Relaxed structures from a DFT study of P on Ga's site in Ga2O3 (R-3c)

They can include metastable forms and reference structures, such as a clean host or a free molecule. Learned potentials proposed many of the starting structures, and made any amorphous part.

A periodic cell (Ga31O48P, charge +1, net moment 1 μB), relaxed in DD-RSH-CAM:
80
Lattice="-4.9855 -8.6352 0 -9.971 0 0 -4.9855 -2.8784 -8.9624" pbc="T T T"
Ga -10.022 -8.614 -8.723
Ga -7.469 -4.378 -8.724
Ga -12.415 -4.285 -8.723
Ga -14.954 -8.637 -8.649
O -9.188 -10.255 -7.853
O -11.492 -5.728 -7.85
O -14.254 -4.182 -7.854
O -6.464 -2.832 -7.853
O -13.908 -10.084 -7.837
O -16.727 -8.814 -7.836
O -11.724 -8.773 -7.842
O -9.232 -7.092 -7.849
O -14.223 -7.008 -7.835
O -6.477 -5.771 -7.844
O -9.179 -4.449 -7.849
O -11.704 -2.727 -7.842
P -4.983 -2.879 -7.3
Ga -12.47 -7.161 -7.01
Ga -7.503 -7.224 -7.009
Ga -9.932 -2.889 -7.009
Ga -9.968 -5.759 -6.423
Ga -17.395 -10.119 -6.345
Ga -12.451 -10.011 -6.346
Ga -15.018 -5.785 -6.345
O -15.656 -10.213 -5.594
O -13.24 -8.461 -5.595
O -8.249 -8.545 -5.626
O -15.968 -7.242 -5.593
O -10.967 -7.175 -5.604
O -13.239 -5.86 -5.626
O -8.242 -5.917 -5.605
O -10.697 -4.187 -5.605
O -8.419 -2.876 -5.624
O -10.789 -10.134 -5.501
O -5.77 -4.287 -5.498
O -13.344 -2.861 -5.498
Ga -14.954 -8.637 -4.75
Ga -9.978 -8.618 -4.762
Ga -12.438 -4.322 -4.761
Ga -7.489 -4.338 -4.761
Ga -4.983 -2.881 -4.295
Ga -12.47 -7.187 -4.185
Ga -7.48 -7.21 -4.184
Ga -9.955 -2.877 -4.184
O -6.496 -8.652 -3.359
O -14.21 -7.316 -3.358
O -9.203 -7.327 -3.357
O -11.711 -5.634 -3.357
O -8.99 -4.31 -3.357
O -9.198 -1.302 -3.359
O -11.484 -8.595 -3.333
O -6.753 -5.652 -3.331
O -3.999 -4.324 -3.336
O -11.666 -3.024 -3.331
O -6.725 -3.007 -3.335
O -4.223 -1.306 -3.336
Ga -5.009 -5.747 -2.57
Ga -2.486 -1.469 -2.57
Ga -7.452 -1.421 -2.57
Ga -9.968 -5.758 -2.543
Ga -9.931 -8.657 -1.959
Ga -14.954 -8.637 -1.952
Ga -12.496 -4.343 -1.959
Ga -7.477 -4.278 -1.959
O -8.193 -8.762 -1.074
O -13.2 -8.744 -1.126
O -10.667 -7.08 -1.116
O -5.769 -7.069 -1.126
O -13.455 -5.796 -1.071
O -8.477 -5.705 -1.115
O -10.761 -4.496 -1.116
O -5.749 -4.445 -1.119
O -3.246 -2.766 -1.119
O -8.257 -2.723 -1.073
O -10.936 -1.468 -1.125
O -5.953 -1.433 -1.117
Ga -12.381 -7.201 -0.352
Ga -7.514 -7.128 -0.352
Ga -10.011 -2.95 -0.352
Ga -4.983 -2.88 -0.298

A periodic cell (Ga31O48P, charge +2), relaxed in HSE06:
80
Lattice="-4.9855 -8.6352 0 -9.971 0 0 -4.9855 -2.8784 -8.9624" pbc="T T T"
Ga -14.953 -8.636 -8.663
Ga -12.492 -4.284 -8.651
Ga -7.43 -4.309 -8.65
Ga -9.983 -8.68 -8.649
O -13.927 -10.096 -7.868
O -16.729 -8.794 -7.869
O -11.724 -8.785 -7.854
O -14.205 -7.015 -7.867
O -6.468 -5.764 -7.855
O -11.716 -2.721 -7.853
O -9.23 -7.097 -7.846
O -11.5 -5.727 -7.848
O -9.176 -4.445 -7.846
O -9.191 -10.276 -7.676
O -14.27 -4.165 -7.677
O -6.444 -2.825 -7.677
Ga -12.457 -7.185 -7.034
Ga -7.489 -7.2 -7.034
Ga -9.96 -2.89 -7.034
P -4.983 -2.879 -6.857
Ga -17.434 -10.079 -6.436
Ga -12.465 -10.062 -6.436
Ga -14.965 -5.769 -6.436
Ga -9.969 -5.758 -6.428
O -10.67 -10.317 -5.674
O -5.674 -4.09 -5.676
O -13.563 -2.873 -5.673
O -15.707 -10.21 -5.62
O -13.219 -8.507 -5.619
O -8.234 -8.527 -5.624
O -15.937 -7.199 -5.619
O -10.946 -7.213 -5.618
O -13.233 -5.882 -5.625
O -8.22 -5.88 -5.619
O -10.742 -4.187 -5.618
O -8.441 -2.87 -5.624
Ga -14.955 -8.637 -4.778
Ga -9.942 -8.629 -4.785
Ga -12.469 -4.347 -4.785
Ga -7.496 -4.3 -4.786
Ga -12.462 -7.214 -4.194
Ga -7.459 -7.189 -4.194
Ga -9.983 -2.87 -4.194
Ga -4.982 -2.879 -4.055
O -11.458 -8.66 -3.409
O -6.494 -8.634 -3.36
O -14.196 -7.327 -3.358
O -9.187 -7.331 -3.363
O -11.724 -5.643 -3.362
O -6.71 -5.594 -3.408
O -8.993 -4.295 -3.363
O -4.008 -4.34 -3.361
O -11.736 -3.014 -3.408
O -6.734 -2.993 -3.361
O -9.215 -1.308 -3.358
O -4.206 -1.303 -3.36
Ga -9.968 -5.758 -2.576
Ga -5.008 -5.776 -2.535
Ga -2.462 -1.452 -2.535
Ga -7.478 -1.411 -2.535
Ga -9.93 -8.654 -1.939
Ga -14.956 -8.636 -1.941
Ga -12.497 -4.344 -1.939
Ga -7.479 -4.276 -1.939
O -13.213 -8.751 -1.114
O -8.178 -8.764 -1.068
O -10.675 -7.082 -1.139
O -5.758 -7.076 -1.111
O -13.465 -5.808 -1.065
O -8.472 -5.708 -1.138
O -10.76 -4.49 -1.14
O -5.746 -4.453 -1.129
O -3.242 -2.759 -1.129
O -8.265 -2.708 -1.067
O -10.934 -1.454 -1.11
O -5.961 -1.432 -1.128
Ga -12.384 -7.212 -0.367
Ga -7.503 -7.124 -0.367
Ga -10.021 -2.943 -0.368
Ga -4.984 -2.88 -0.3

A periodic cell (Ga31O48P), relaxed in HSE06:
80
Lattice="-4.9855 -8.6352 0 -9.971 0 0 -4.9855 -2.8784 -8.9624" pbc="T T T"
Ga -9.999 -8.625 -8.722
Ga -7.469 -4.352 -8.724
Ga -12.435 -4.297 -8.725
Ga -14.953 -8.636 -8.634
O -9.115 -10.227 -7.967
O -14.264 -4.255 -7.969
O -6.527 -2.782 -7.969
O -11.494 -5.734 -7.851
O -13.916 -10.086 -7.832
O -16.725 -8.807 -7.832
O -11.704 -8.772 -7.834
O -9.228 -7.088 -7.848
O -14.218 -7.009 -7.83
O -6.488 -5.755 -7.834
O -9.183 -4.446 -7.849
O -11.713 -2.744 -7.834
P -4.983 -2.881 -7.279
Ga -12.466 -7.172 -7.018
Ga -7.496 -7.215 -7.018
Ga -9.945 -2.888 -7.018
Ga -17.421 -10.12 -6.361
Ga -12.436 -10.029 -6.36
Ga -15.008 -5.763 -6.356
Ga -9.969 -5.758 -6.423
O -15.658 -10.214 -5.609
O -13.241 -8.462 -5.609
O -8.266 -8.542 -5.634
O -15.967 -7.242 -5.607
O -10.966 -7.167 -5.6
O -8.248 -5.92 -5.601
O -13.229 -5.848 -5.633
O -10.693 -4.191 -5.6
O -8.415 -2.89 -5.632
O -10.856 -10.092 -5.402
O -5.774 -4.363 -5.401
O -13.276 -2.824 -5.4
Ga -14.955 -8.638 -4.778
Ga -9.984 -8.601 -4.743
Ga -12.424 -4.324 -4.742
Ga -7.5 -4.349 -4.742
Ga -4.983 -2.88 -4.339
Ga -12.472 -7.186 -4.183
Ga -7.479 -7.212 -4.182
Ga -9.953 -2.876 -4.184
O -6.499 -8.659 -3.381
O -14.214 -7.309 -3.381
O -9.206 -7.317 -3.357
O -11.702 -5.634 -3.355
O -8.997 -4.319 -3.356
O -9.192 -1.3 -3.381
O -11.496 -8.566 -3.292
O -6.773 -5.674 -3.291
O -3.991 -4.311 -3.329
O -11.635 -3.028 -3.291
O -6.719 -3.021 -3.329
O -4.239 -1.304 -3.328
Ga -5.003 -5.736 -2.583
Ga -2.499 -1.469 -2.583
Ga -7.447 -1.433 -2.585
Ga -9.968 -5.759 -2.524
Ga -14.955 -8.636 -1.963
Ga -9.951 -8.651 -1.944
Ga -12.483 -4.328 -1.943
Ga -7.473 -4.296 -1.942
O -13.202 -8.758 -1.16
O -5.757 -7.063 -1.157
O -10.946 -1.457 -1.157
O -8.218 -8.761 -1.107
O -10.686 -7.076 -1.093
O -13.442 -5.774 -1.104
O -8.472 -5.721 -1.093
O -10.749 -4.483 -1.093
O -5.743 -4.447 -1.11
O -3.25 -2.76 -1.109
O -8.247 -2.744 -1.104
O -5.956 -1.439 -1.109
Ga -12.429 -7.205 -0.342
Ga -7.486 -7.168 -0.342
Ga -9.994 -2.905 -0.341
Ga -4.984 -2.881 -0.304

A periodic cell (Ga31O48P, charge +1, atomic moments summing to 0.8 μB), relaxed in HSE06:
80
Lattice="-4.9855 -8.6352 0 -9.971 0 0 -4.9855 -2.8784 -8.9624" pbc="T T T"
Ga -10.01 -8.624 -8.709
Ga -7.464 -4.361 -8.709
Ga -12.43 -4.289 -8.709
Ga -14.953 -8.637 -8.636
O -9.174 -10.251 -7.846
O -13.91 -10.088 -7.838
O -16.73 -8.812 -7.837
O -11.719 -8.778 -7.842
O -9.231 -7.092 -7.847
O -14.22 -7.004 -7.836
O -6.475 -5.765 -7.841
O -11.495 -5.731 -7.85
O -9.178 -4.448 -7.849
O -14.257 -4.196 -7.846
O -6.473 -2.82 -7.845
O -11.71 -2.728 -7.841
P -4.981 -2.878 -7.247
Ga -12.465 -7.169 -7.018
Ga -7.498 -7.215 -7.018
Ga -9.941 -2.891 -7.018
Ga -17.405 -10.112 -6.354
Ga -12.451 -10.023 -6.356
Ga -15.007 -5.778 -6.352
Ga -9.969 -5.759 -6.42
O -15.661 -10.212 -5.602
O -13.24 -8.466 -5.602
O -8.254 -8.542 -5.629
O -15.963 -7.24 -5.599
O -10.964 -7.179 -5.605
O -13.235 -5.858 -5.629
O -8.24 -5.913 -5.607
O -10.702 -4.188 -5.606
O -8.419 -2.882 -5.627
O -10.779 -10.15 -5.52
O -5.762 -4.268 -5.516
O -13.363 -2.861 -5.515
Ga -14.954 -8.638 -4.76
Ga -9.979 -8.619 -4.767
Ga -12.44 -4.32 -4.766
Ga -7.488 -4.339 -4.767
Ga -4.982 -2.88 -4.274
Ga -12.469 -7.189 -4.183
Ga -7.478 -7.209 -4.182
Ga -9.955 -2.876 -4.183
O -6.497 -8.652 -3.362
O -14.208 -7.314 -3.362
O -9.201 -7.327 -3.356
O -11.713 -5.634 -3.355
O -8.991 -4.31 -3.355
O -9.198 -1.303 -3.361
O -11.483 -8.598 -3.336
O -6.753 -5.649 -3.333
O -4.002 -4.321 -3.34
O -11.667 -3.025 -3.334
O -6.72 -3.007 -3.341
O -4.226 -1.309 -3.339
Ga -5.009 -5.747 -2.571
Ga -2.486 -1.47 -2.57
Ga -7.452 -1.423 -2.572
Ga -9.968 -5.759 -2.545
Ga -9.933 -8.656 -1.95
Ga -14.954 -8.636 -1.948
Ga -12.496 -4.341 -1.949
Ga -7.477 -4.277 -1.95
O -8.193 -8.764 -1.078
O -13.205 -8.747 -1.128
O -10.667 -7.082 -1.109
O -5.767 -7.072 -1.126
O -13.454 -5.795 -1.074
O -8.476 -5.702 -1.11
O -10.762 -4.498 -1.11
O -5.748 -4.448 -1.119
O -3.246 -2.763 -1.118
O -8.258 -2.722 -1.075
O -10.935 -1.461 -1.126
O -5.955 -1.434 -1.117
Ga -12.389 -7.204 -0.353
Ga -7.509 -7.134 -0.353
Ga -10.012 -2.942 -0.353
Ga -4.984 -2.88 -0.305

A periodic cell (Ga31O48P, charge +2), relaxed in DD-RSH-CAM:
80
Lattice="-4.9855 -8.6352 0 -9.971 0 0 -4.9855 -2.8784 -8.9624" pbc="T T T"
Ga -9.99 -8.68 -8.653
Ga -14.956 -8.639 -8.668
Ga -12.491 -4.283 -8.654
Ga -7.428 -4.313 -8.653
O -13.924 -10.096 -7.868
O -16.732 -8.793 -7.868
O -11.725 -8.784 -7.854
O -14.208 -7.017 -7.869
O -6.464 -5.765 -7.854
O -11.716 -2.721 -7.856
O -9.229 -7.099 -7.847
O -11.5 -5.728 -7.848
O -9.175 -4.442 -7.847
O -9.202 -10.28 -7.653
O -14.265 -4.153 -7.651
O -6.433 -2.831 -7.654
Ga -12.459 -7.184 -7.028
Ga -7.49 -7.198 -7.027
Ga -9.961 -2.889 -7.027
P -4.982 -2.878 -6.84
Ga -17.435 -10.082 -6.444
Ga -12.458 -10.065 -6.443
Ga -14.964 -5.763 -6.443
Ga -9.967 -5.759 -6.437
O -10.66 -10.324 -5.674
O -5.664 -4.078 -5.674
O -13.573 -2.872 -5.674
O -15.709 -10.209 -5.62
O -13.217 -8.512 -5.621
O -8.232 -8.529 -5.626
O -15.937 -7.195 -5.62
O -10.946 -7.212 -5.623
O -13.233 -5.88 -5.625
O -8.219 -5.876 -5.621
O -10.74 -4.191 -5.623
O -8.44 -2.871 -5.625
Ga -14.953 -8.636 -4.777
Ga -9.939 -8.622 -4.782
Ga -12.464 -4.347 -4.782
Ga -7.496 -4.299 -4.781
Ga -12.464 -7.216 -4.198
Ga -7.46 -7.19 -4.198
Ga -9.984 -2.87 -4.198
Ga -4.981 -2.878 -4.054
O -11.457 -8.661 -3.414
O -6.493 -8.637 -3.359
O -14.198 -7.321 -3.357
O -9.186 -7.328 -3.363
O -11.725 -5.646 -3.364
O -6.71 -5.596 -3.414
O -8.994 -4.294 -3.363
O -4.007 -4.34 -3.357
O -11.736 -3.012 -3.413
O -6.732 -2.99 -3.354
O -9.213 -1.309 -3.36
O -4.206 -1.303 -3.357
Ga -9.971 -5.757 -2.575
Ga -5.014 -5.775 -2.529
Ga -2.461 -1.456 -2.53
Ga -7.478 -1.406 -2.531
Ga -9.926 -8.655 -1.947
Ga -14.953 -8.638 -1.95
Ga -12.5 -4.35 -1.947
Ga -7.482 -4.274 -1.946
O -8.175 -8.761 -1.06
O -13.213 -8.749 -1.112
O -10.674 -7.085 -1.145
O -5.761 -7.079 -1.113
O -13.468 -5.814 -1.058
O -8.477 -5.706 -1.143
O -10.765 -4.494 -1.143
O -5.752 -4.45 -1.132
O -3.241 -2.766 -1.135
O -8.271 -2.709 -1.06
O -10.935 -1.453 -1.111
O -5.961 -1.43 -1.133
Ga -12.376 -7.213 -0.371
Ga -7.507 -7.115 -0.371
Ga -10.029 -2.951 -0.373
Ga -4.982 -2.879 -0.302

A periodic cell (Ga31O48P), relaxed in DD-RSH-CAM:
80
Lattice="-4.9855 -8.6352 0 -9.971 0 0 -4.9855 -2.8784 -8.9624" pbc="T T T"
Ga -10.005 -8.622 -8.728
Ga -7.469 -4.356 -8.729
Ga -12.43 -4.295 -8.73
Ga -14.955 -8.637 -8.638
O -9.132 -10.245 -7.99
O -14.27 -4.231 -7.992
O -6.498 -2.786 -7.99
O -11.493 -5.733 -7.85
O -13.913 -10.085 -7.827
O -16.727 -8.808 -7.826
O -11.707 -8.767 -7.829
O -9.229 -7.091 -7.847
O -14.223 -7.011 -7.826
O -6.486 -5.757 -7.829
O -9.182 -4.445 -7.848
O -11.71 -2.742 -7.832
P -4.981 -2.88 -7.324
Ga -12.471 -7.163 -7.011
Ga -7.502 -7.221 -7.008
Ga -9.936 -2.888 -7.009
Ga -9.97 -5.759 -6.426
Ga -17.408 -10.128 -6.35
Ga -12.435 -10.018 -6.35
Ga -15.019 -5.768 -6.346
O -15.651 -10.216 -5.603
O -13.245 -8.456 -5.605
O -8.262 -8.548 -5.633
O -15.974 -7.246 -5.6
O -10.972 -7.166 -5.6
O -8.251 -5.922 -5.598
O -13.235 -5.844 -5.633
O -10.69 -4.193 -5.6
O -8.409 -2.888 -5.631
O -10.855 -10.081 -5.397
O -5.778 -4.367 -5.393
O -13.264 -2.826 -5.392
Ga -14.956 -8.638 -4.771
Ga -9.982 -8.6 -4.743
Ga -12.424 -4.327 -4.742
Ga -7.5 -4.349 -4.741
Ga -4.981 -2.879 -4.364
Ga -12.474 -7.186 -4.18
Ga -7.484 -7.213 -4.177
Ga -9.953 -2.879 -4.18
O -6.498 -8.659 -3.376
O -14.214 -7.31 -3.376
O -9.211 -7.314 -3.356
O -11.701 -5.635 -3.356
O -8.995 -4.322 -3.355
O -9.194 -1.301 -3.378
O -11.498 -8.566 -3.296
O -6.771 -5.679 -3.294
O -3.987 -4.317 -3.328
O -11.635 -3.029 -3.294
O -6.724 -3.018 -3.327
O -4.235 -1.299 -3.328
Ga -5.003 -5.736 -2.583
Ga -2.499 -1.469 -2.583
Ga -7.447 -1.432 -2.585
Ga -9.971 -5.758 -2.516
Ga -14.953 -8.637 -1.964
Ga -9.949 -8.651 -1.95
Ga -12.485 -4.33 -1.95
Ga -7.471 -4.295 -1.949
O -13.198 -8.756 -1.161
O -5.758 -7.063 -1.159
O -10.948 -1.462 -1.159
O -8.218 -8.759 -1.103
O -10.689 -7.076 -1.095
O -13.444 -5.774 -1.101
O -8.473 -5.723 -1.094
O -10.75 -4.48 -1.094
O -5.744 -4.446 -1.11
O -3.248 -2.761 -1.11
O -8.246 -2.747 -1.102
O -5.957 -1.437 -1.11
Ga -12.43 -7.202 -0.339
Ga -7.486 -7.167 -0.339
Ga -9.991 -2.906 -0.338
Ga -4.982 -2.879 -0.303

A periodic cell (Ga31O48P, charge +1, atomic moments summing to 0.8 μB), relaxed in DD-RSH-CAM:
80
Lattice="-4.9855 -8.6352 0 -9.971 0 0 -4.9855 -2.8784 -8.9624" pbc="T T T"
Ga -10.021 -8.617 -8.717
Ga -7.467 -4.376 -8.72
Ga -12.421 -4.286 -8.718
Ga -14.956 -8.639 -8.645
O -9.232 -7.094 -7.85
O -11.493 -5.728 -7.852
O -9.177 -4.447 -7.851
O -9.194 -10.261 -7.842
O -13.908 -10.084 -7.834
O -16.73 -8.815 -7.834
O -11.722 -8.772 -7.84
O -14.226 -7.01 -7.833
O -6.476 -5.771 -7.84
O -14.261 -4.18 -7.844
O -6.462 -2.834 -7.839
O -11.707 -2.729 -7.842
P -4.985 -2.88 -7.29
Ga -12.471 -7.16 -7.014
Ga -7.504 -7.224 -7.01
Ga -9.933 -2.89 -7.012
Ga -9.967 -5.76 -6.426
Ga -17.395 -10.121 -6.343
Ga -12.449 -10.011 -6.344
Ga -15.017 -5.784 -6.342
O -15.654 -10.215 -5.597
O -13.242 -8.46 -5.598
O -8.248 -8.546 -5.628
O -15.969 -7.243 -5.595
O -10.968 -7.176 -5.609
O -13.238 -5.856 -5.628
O -8.241 -5.915 -5.607
O -10.697 -4.19 -5.61
O -8.416 -2.877 -5.626
O -10.785 -10.137 -5.504
O -5.765 -4.283 -5.498
O -13.346 -2.859 -5.498
Ga -14.954 -8.636 -4.758
Ga -9.976 -8.617 -4.77
Ga -12.437 -4.32 -4.769
Ga -7.486 -4.336 -4.768
Ga -4.982 -2.881 -4.291
Ga -12.47 -7.187 -4.182
Ga -7.48 -7.21 -4.18
Ga -9.954 -2.878 -4.181
O -6.494 -8.653 -3.358
O -14.209 -7.312 -3.357
O -9.203 -7.323 -3.358
O -11.71 -5.634 -3.359
O -8.988 -4.311 -3.357
O -9.196 -1.301 -3.36
O -11.483 -8.594 -3.334
O -6.751 -5.653 -3.333
O -3.998 -4.325 -3.335
O -11.664 -3.022 -3.333
O -6.723 -3.003 -3.335
O -4.222 -1.306 -3.338
Ga -5.01 -5.746 -2.57
Ga -2.486 -1.47 -2.572
Ga -7.452 -1.419 -2.571
Ga -9.969 -5.757 -2.544
Ga -9.929 -8.655 -1.96
Ga -14.953 -8.637 -1.953
Ga -12.496 -4.345 -1.959
Ga -7.476 -4.277 -1.958
O -8.193 -8.762 -1.071
O -13.204 -8.742 -1.125
O -10.67 -7.081 -1.117
O -5.769 -7.074 -1.125
O -13.458 -5.798 -1.067
O -8.477 -5.706 -1.116
O -10.763 -4.495 -1.117
O -5.749 -4.444 -1.121
O -3.245 -2.768 -1.123
O -8.26 -2.724 -1.069
O -10.934 -1.467 -1.126
O -5.955 -1.43 -1.121
Ga -12.385 -7.2 -0.351
Ga -7.512 -7.131 -0.351
Ga -10.012 -2.949 -0.352
Ga -4.982 -2.878 -0.308
